Zr4S7Se (R3m)

This crystal was modelled from Sn4S7Se (R3m; itself made from SnS2 by substitution) by replacing Sn by Zr.

Method
The geometry is from PBE (VASP, 500 eV cutoff) under symmetry constraints. Single-point runs followed with the hybrid PBE0@PBE (GPAW). Values from the machine-learned potential SevenNet-l3i5 follow a separate relaxation.

Computing times, on virtual CPUs of a shared server
Method | k-points | One run
PBE (VASP) | 6×6×6 | not given
PBE0@PBE (GPAW) | 3×3×3 | 3.1 min on 4 CPUs
SevenNet-l3i5 | n/a | 1 s on 1 CPU
One run is the wall time to compute the 12-atom cell from scratch, at fixed geometry with those k-points, plus any analysis of its bands, orbitals and charges, which differs between methods.

The formation energy's elemental references include the S8 molecule.

Structure
{"space_group": "R3m (No. 160, hexagonal axes)", "abc_angstrom": [7.47, 7.47, 18.11], "angles": [90, 90, 120], "sites": [["S", "9b", 0.0139, 0.507, 0.1274], ["S", "3a", 0, 0, 0.6219], ["S", "9b", 0.3186, 0.1593, 0.2903], ["Se", "3a", 0, 0, 0.1202], ["Zr", "9b", 0.168, 0.3361, 0.2097], ["Zr", "3a", 0, 0, 0.3759]]}

Properties
Band gap (eV): PBE gives 0.38, PBE0@PBE gives 1.97
Formation energy (eV/atom): PBE gives −1.519, SevenNet-l3i5 gives −1.488
Volume per atom (Å³): PBE gives 24.31, SevenNet-l3i5 gives 24.37
Bulk modulus (GPa): SevenNet-l3i5 gives 39
Harmonic-mean electron mass (m_e): PBE gives 0.286
Harmonic-mean hole mass (m_e): PBE gives 0.50

In PBE the gap is direct; the valence edge is mainly S p and Se p; the conduction edge is mainly Zr d.

Stability
At 0 K, SevenNet-l3i5 finds no imaginary vibration at the zone centre.